Relaxed structures: Ti3VO8

One point defect at a time was put into Ti3VO8: O vacancy (site 7 of 8); V interstitial. The perfect cell has 36 atoms. Its lattice was held, and the atoms relaxed.

Ti3VO8 (P1), spin-polarized, relaxed in PBEsol:
36
Lattice="1.9017 -3.7137 -6.2187 -4.144 1.8568 -6.2117 6.0457 5.5706 -0.007" pbc="T T T"
O 1.582 1.857 -10.57
O -0.039 0 -10.268
O 3.81 3.714 -10.128
O 1.93 0 -8.468
O 1.93 3.714 -8.468
O -0.322 -1.857 -8.382
O -0.322 1.857 -8.382
O -1.946 0 -8.077
O 4.099 1.857 -8.084
Ti 0.059 0 -7.989
V 3.669 0.001 -8.038
V -2.376 1.857 -8.031
Ti 6.105 1.856 -7.996
Ti 0.059 3.713 -7.989
V 3.669 3.714 -8.038
O 0.284 0 -6.237
O 3.554 0 -6.233
O -2.492 1.857 -6.226
O 6.329 1.857 -6.244
O 0.284 3.713 -6.237
O 3.554 3.714 -6.233
Ti 3.72 0 -4.469
Ti -2.325 1.857 -4.462
Ti 3.72 3.714 -4.469
Ti 0.133 0 -4.408
O -0.32 1.857 -4.352
Ti 6.178 1.857 -4.415
Ti 0.133 3.713 -4.408
O 5.726 3.713 -4.359
O 4.105 1.857 -4.056
O 4.105 5.57 -4.056
O 1.909 0 -3.909
O 1.909 3.714 -3.909
O 0.028 0 -2.249
O 3.822 3.714 -2.17
O 2.198 1.857 -1.865

A neutral O vacancy (site 7 of 8) in Ti3VO8 (P1), 36-atom cell, spin-polarized, relaxed in PBEsol:
35
Lattice="1.9017 -3.7137 -6.2187 -4.144 1.8568 -6.2117 6.0457 5.5706 -0.007" pbc="T T T"
O 1.577 1.862 -10.582
O -0.056 -0.039 -10.234
O 3.814 3.71 -10.114
O 1.902 -0.04 -8.493
O 1.853 3.715 -8.491
O -0.287 1.874 -8.355
O -1.807 -0.172 -8.106
V 3.748 -0.034 -8.078
O 4.226 2.026 -8.078
Ti 0.125 0.115 -7.967
V 3.59 3.716 -8.025
Ti 0.056 3.712 -7.934
O -2.503 1.769 -6.276
O 0.284 -0.069 -6.221
O 3.575 0.033 -6.236
O 6.347 1.936 -6.233
O 0.251 3.712 -6.208
O 3.459 3.749 -6.205
Ti -2.35 1.846 -4.572
Ti 3.73 0.006 -4.515
Ti 3.707 3.72 -4.479
Ti 0.121 -0.002 -4.376
O -0.33 1.849 -4.389
Ti 6.176 1.866 -4.408
Ti 0.106 3.707 -4.336
O 5.693 3.719 -4.342
O 4.054 1.864 -4.071
O 4.078 5.609 -3.98
O 1.915 -0.051 -3.912
O 1.903 3.766 -3.883
O 0.007 0.03 -2.285
O 3.846 3.698 -2.133
V 1.848 0.046 -1.909
O 2.094 1.852 -1.866
Ti 4.277 5.459 -1.77

A neutral V interstitial in Ti3VO8 (P1), 36-atom cell, spin-polarized, relaxed in PBEsol:
37
Lattice="1.9017 -3.7137 -6.2187 -4.144 1.8568 -6.2117 6.0457 5.5706 -0.007" pbc="T T T"
Ti -0.479 -1.807 -10.676
O 1.501 1.891 -10.72
O -0.118 0.077 -10.296
O 3.742 3.812 -10.104
O 1.835 0.338 -8.397
O -0.39 1.904 -8.424
O 1.851 3.491 -8.399
O -0.294 -1.786 -8.313
V 3.733 -0.034 -8.11
O 3.998 1.908 -8.122
V 3.744 3.854 -8.131
O -2.066 0.046 -8.019
V -2.347 1.907 -8.017
Ti 6.139 1.909 -7.97
Ti -0.002 0.07 -7.93
Ti 0.004 3.744 -7.95
V 2.36 1.926 -7.089
O 0.282 0.237 -6.182
O 3.287 0.376 -6.2
O -2.535 1.895 -6.171
O 6.288 1.926 -6.208
O 0.354 3.539 -6.192
O 3.332 3.471 -6.205
Ti 3.64 0.063 -4.459
Ti 3.662 3.74 -4.465
Ti 6.105 1.892 -4.399
Ti 0.053 3.758 -4.374
O 5.66 3.761 -4.392
Ti 0.054 0.059 -4.324
O -0.39 1.923 -4.213
O 4.008 5.591 -4.06
O 4.063 1.907 -3.956
O 1.839 0.069 -3.877
O 1.856 3.702 -3.871
O -0.058 0.028 -2.251
O 3.85 3.746 -2.083
O 2.082 1.914 -1.775
